Crystal record: Ba5Ga6 (P-6m2)

This crystal was modelled from Ba5Al6 (P-6m2) by replacing Al by Ga.

Method
The geometry is from r2SCAN (our DFT code, 500 eV cutoff) under symmetry constraints. Single-point runs followed with LDA+SOC (GPAW). Values from the hybrid HSE06 (our DFT code) and PBEsol (our DFT code) follow a separate relaxation.

Computing times, on virtual CPUs of a shared AMD EPYC server
Method | k-points | One run
r2SCAN (our DFT code) | 6×6×3 | 70 s on 1 CPU
PBEsol (our DFT code) | 6×6×3 | 35 s on 1 CPU
LDA+SOC (GPAW) | 6×6×3 | not given
SCAN+rVV10 (VASP) | 6×6×3 | not given
TPSS (VASP) | 6×6×3 | not given
HSE06 (our DFT code) | 6×6×3 | 60 s on 6 CPUs
One run is the wall time to compute the 11-atom cell from scratch, at fixed geometry with those k-points, plus any analysis of its bands, orbitals and charges, which differs between methods.

HSE06 tends to make a metal's bands too wide and its moments too large, so a GGA is often nearer to measurement. The density of states is a broadened average over interpolated bands, and can be 20% or more from the value at the Fermi level itself.

Structure
The crystal is hexagonal (P-6m2). Its primitive cell in POSCAR format:
Ba5Ga6
1.0
5.955 0 0
-2.9775 5.1572 0
0 0 11.016
Ga Ba
6 5
Direct
0.3333 0.6667 0
0 0 0.3281
0 0 0.6719
0.8194 0.1806 0.5
0.3612 0.1806 0.5
0.8194 0.6388 0.5
0 0 0
0.3333 0.6667 0.3309
0.3333 0.6667 0.6691
0.6667 0.3333 0.2054
0.6667 0.3333 0.7946

Properties
Property | r2SCAN | HSE06 | PBEsol | LDA+SOC
Formation energy (eV/atom) | −0.477 | −0.434 | −0.438 | n/a
Volume per atom (Å³) | 30.76 | 31.16 | 29.22 | n/a
Bulk modulus (GPa) | 30 | 29 | 31 | n/a
Density of states within 0.4 eV of E_F (states/eV per atom) | 0.57 | 0.50 | 0.60 | 0.63
Shear modulus (GPa) | 19 | 20 | 19 | n/a
Debye temperature from elasticity (K) | 198 | 201 | 198 | n/a
Highest phonon at Γ (cm⁻¹) | n/a | 196 | 200 | n/a

It has no band gap in r2SCAN. It has none in HSE06 either.

Stability
At 0 K, PBEsol finds no imaginary vibration at the zone centre.